Crystal record: La6MoS12 (R-3)

La6MoS12 was modelled from La6MoO12 (R-3) by replacing O by S.

Method
The geometry is from HSE06 (our DFT code, 420 eV cutoff) under symmetry constraints. Values from r2SCAN (our DFT code) and the machine-learned potential PET-OMAD-S follow a separate relaxation.

Computing times, on virtual CPUs of a shared AMD EPYC server
Method | k-points | One run
HSE06 (our DFT code) | 3×3×3 | 92 s on 2 CPUs
HSE06 (VASP) | 2×2×2 | not given
r2SCAN (our DFT code) | 3×3×3 | 72 s on 1 CPU
M06-SX (VASP) | 2×2×2 | not given
PET-OMAD-S | n/a | under 1 s on 1 CPU
PBEsol+DMFT (w2dynamics) | 4×4×4 | not given
One run is the wall time to compute the 19-atom cell from scratch, at fixed geometry with those k-points, plus any analysis of its bands, orbitals and charges, which differs between methods. Semilocal runs correct the energies, forces and stresses of HSE06 (VASP) for a coarse k-mesh, and a single run's time leaves them out. DMFT's k-points and times are for primitive cells, which can have fewer atoms, and one run covers its bands and all the iterations of its loop.

A machine-learned potential finds that this structure, once disturbed, distorts and gains at least 15 meV per atom. The formation energy's elemental references include the S8 molecule. A review of the runs doubts the band gap from PBEsol+DMFT (w2dynamics), as a threshold in the analysis may have set a very small gap to zero, or decided whether a gap counts as direct.

Structure
data_La6MoS12
_symmetry_space_group_name_H-M 'R-3'
_symmetry_Int_Tables_number 148
_cell_length_a 12.128
_cell_length_b 12.128
_cell_length_c 11.815
_cell_angle_alpha 90
_cell_angle_beta 90
_cell_angle_gamma 120
loop_
_atom_site_label
_atom_site_fract_x
_atom_site_fract_y
_atom_site_fract_z
S1 0.1105 0.48 0.0671
S2 0.1846 0.1311 0.1133
Mo1 0 0 0
La1 0.2823 0.3955 0.0276

Properties
Property | HSE06 | r2SCAN | PET-OMAD-S
Band gap (eV) | 1.02 | 0.57 | n/a
Formation energy (eV/atom) | −1.905 | −2.020 | n/a
Volume per atom (Å³) | 26.41 | 26.59 | 25.44
Bulk modulus (GPa) | n/a | n/a | 38

In HSE06 the gap is indirect; the valence edge is mainly S p; the conduction edge is mainly Mo d. PBEsol in our DFT code disagrees on the bulk modulus, giving 60 GPa. MS-B86bl in the program VASP has no result, as it failed a test of convergence. Dynamical mean-field theory (PBEsol+DMFT in w2dynamics; U = 3.2 eV and J = 0.53 eV on Mo d; a static U of 3 eV on S p; no 4f states) describes the paramagnet at 600 K. Such results depend on U and J, and some true Mott insulators stay metals. The paramagnet is a semimetal, or has a gap too narrow to survive at this temperature. It has no large unscreened d moment.

Stability
At 0 K, PBEsol in our DFT code finds it unstable, with imaginary vibration at the zone centre (down to 73i cm⁻¹).